Relaxed structures: LaYO3

In LaYO3 at 10 GPa, every La atom was replaced by Al, Sc, Ti or Lu. Each began in the structure of LaYO3, and the atoms and the lattice relaxed at 10 GPa within its symmetry.

AlYO3 (P3m1), at 10 GPa, relaxed in PBEsol (VASP):
{"group": "P3m1", "cell": {"a": 3.294, "c": 5.741}, "sites": [["Al", "1c", "2/3", "1/3", 0.2981], ["O", "1a", 0, 0, 0.2924], ["O", "1b", "1/3", "2/3", 0.9941], ["O", "1c", "2/3", "1/3", 0.6108], ["Y", "1a", 0, 0, 0.8046]]}

ScYO3 (P3m1), at 10 GPa, relaxed in PBEsol (VASP):
{"group": "P3m1", "cell": {"a": 3.472, "c": 5.47}, "sites": [["O", "1a", 0, 0, 0.3324], ["O", "1b", "1/3", "2/3", 0.0029], ["O", "1c", "2/3", "1/3", 0.6326], ["Sc", "1c", "2/3", "1/3", 0.2612], ["Y", "1a", 0, 0, 0.771]]}

TiYO3 (P3m1), at 10 GPa, spin-polarized, relaxed in PBEsol (VASP):
{"group": "P3m1", "cell": {"a": 3.432, "c": 5.338}, "sites": [["O", "1a", 0, 0, 0.3186], ["O", "1b", "1/3", "2/3", 0.0107], ["O", "1c", "2/3", "1/3", 0.629], ["Ti", "1c", "2/3", "1/3", 0.2608], ["Y", "1a", 0, 0, 0.781]]}

LuYO3 (P3m1), at 10 GPa, relaxed in PBEsol (VASP):
{"group": "P3m1", "cell": {"a": 3.54, "c": 5.529}, "sites": [["Lu", "1c", "2/3", "1/3", 0.251], ["O", "1a", 0, 0, 0.3447], ["O", "1b", "1/3", "2/3", 0.0029], ["O", "1c", "2/3", "1/3", 0.6414], ["Y", "1a", 0, 0, 0.76]]}
